Nb2FeGe4 (Cmcm)

The starting structure is that of Zr2CuSi4 (Cmcm), with Cu replaced by Fe, Si replaced by Ge, and Zr replaced by Nb.

Method
VASP relaxed the atoms and the lattice in PBE, with PBE PAW potentials (Fe_pv, Ge_d, Nb_pv), a 520 eV cutoff, Gaussian smearing of 0.1 eV and 7×7×7 k-points along the computed cell's own vectors. The spins are collinear and spin–orbit coupling is left out, so no moment has an orbital part. An atom's moment is the part within a sphere round it, so the atoms' moments needn't add up to the cell's. In a test, such moments on V to Ni lay typically 0.2 to 0.4 μB from measured ordered moments. In a test, a search of spin orders like the one below ended with antiparallel spins for three in four known antiferromagnets, and with parallel ones for seven in eight ferromagnets.

Computing times, on virtual CPUs of a shared server
Method | k-points | Work | Runs | Total CPU time
PBE (VASP) | 7×7×7 | 1 cell of 14 atoms, relaxed | 6 | 11 h
A total includes any relaxation, mostly from another method's geometry, and further runs for band edges, spin states, other properties or references, whose cells and meshes can differ.

The PBE formation energy is against the pure elements, each relaxed by the same method, and has no fitted corrections. In a test on known compounds, such values lay typically 0.05 eV per atom from measured enthalpies, and over 0.18 in one case of ten. It doesn't show whether the crystal is stable against other compounds.

Structure
The crystal is orthorhombic (Cmcm). Its 14-atom cell in extended XYZ format, in Å:
14
Lattice="0 0 -3.7104 -3.6887 0 0 -1.8443 16.5467 0" pbc="T T T"
Fe -1.844 8.275 -2.783
Fe -3.689 8.271 -0.928
Ge -3.689 15.626 -2.783
Ge -1.844 0.92 -0.928
Ge -1.844 3.717 -2.783
Ge -3.689 12.83 -0.928
Ge -1.844 12.832 -2.783
Ge -3.689 3.714 -0.928
Ge -3.689 6.6 -2.783
Ge -1.844 9.947 -0.928
Nb -3.689 10.782 -2.783
Nb -1.844 5.765 -0.928
Nb -3.689 1.624 -2.783
Nb -1.844 14.923 -0.928

Spin moments in μB, in the same order of atoms:
PBE: 2.53 2.53 0.00 0.00 0.00 0.00 0.00 0.00 −0.04 −0.04 0.14 0.14 0.02 0.02

Results
Net spin moment of the 14-atom cell: PBE gives 5.31 μB
Formation energy: PBE gives −0.227 eV/atom
Volume: PBE gives 16.18 Å³ per atom

In PBE the state given has parallel spins, and no gap or one of under 0.1 eV. Its spins started with sizes of 3 μB on Fe. The crystal was first relaxed from a start with parallel spins, and two other patterns of signs were then tried at that geometry. The first state is the one given. The nearest other had antiparallel spins that cancel, and lay 2 meV per atom of Fe above it. So small a difference leaves the true order open. The relaxation kept the symmetry of the atoms and their starting spins. Any distortions of under 0.02 Å were then averaged out.